Relaxed structures: SrCaNI

In SrCaNI, every Ca atom was replaced by Mg or Ba. Each began in the structure of SrCaNI, and the atoms and the lattice relaxed within its symmetry.

SrCaNI (P63mc), relaxed in r2SCAN (VASP):
{"group": "P6_3mc", "cell": {"a": 3.912, "c": 15.047}, "sites": [["Ca", "2b", "1/3", "2/3", 0.3327], ["I", "2b", "1/3", "2/3", 0.6726], ["N", "2a", 0, 0, 0.411], ["Sr", "2b", "1/3", "2/3", 0.0001]]}

SrMgNI (P63mc), relaxed in PBEsol (VASP):
{"group": "P6_3mc", "cell": {"a": 3.721, "c": 14.26}, "sites": [["I", "2b", "1/3", "2/3", 0.6782], ["Mg", "2b", "1/3", "2/3", 0.3379], ["N", "2a", 0, 0, 0.4018], ["Sr", "2b", "1/3", "2/3", 0.9985]]}

SrBaNI (P63mc), relaxed in PBEsol (VASP):
{"group": "P6_3mc", "cell": {"a": 4.038, "c": 16.0}, "sites": [["Ba", "2b", "1/3", "2/3", 0.3322], ["I", "2b", "1/3", "2/3", 0.6583], ["N", "2a", 0, 0, 0.4211], ["Sr", "2b", "1/3", "2/3", 0.0048]]}
